Relaxed structures: ReSeTe

In a sheet of ReSeTe, every Re atom was replaced by Nb, Mo or Sn. Each began in the structure of ReSeTe, and the atoms and the in-plane lattice relaxed within its symmetry.

A sheet of NbSeTe, relaxed in PBEsol (VASP):
6
Lattice="6.1322 0 0 0 3.4994 0 0 0 16.7383" pbc="T T F"
Te 5.228 1.75 6.533
Se 2.132 0 6.688
Nb 4.077 0 8.369
Nb 1.232 1.75 8.369
Se 2.132 0 10.05
Te 5.228 1.75 10.205

A sheet of MoSeTe, relaxed in PBEsol (VASP):
6
Lattice="5.8384 0 0 0 3.3818 0 0 0 16.691" pbc="T T F"
Te 4.971 1.691 6.517
Se 2.035 0 6.697
Mo 3.935 0 8.345
Mo 1.124 1.691 8.345
Se 2.035 0 9.994
Te 4.971 1.691 10.174

A sheet of NbSeTe, held on the lattice of ReSeTe, relaxed in PBEsol (VASP):
6
Lattice="6.1045 0 0 0 3.2304 0 0 0 16.6492" pbc="T T F"
Te 5.229 1.615 6.335
Se 2.148 0 6.609
Nb 4.062 0 8.325
Nb 1.125 1.615 8.325
Se 2.148 0 10.041
Te 5.229 1.615 10.315
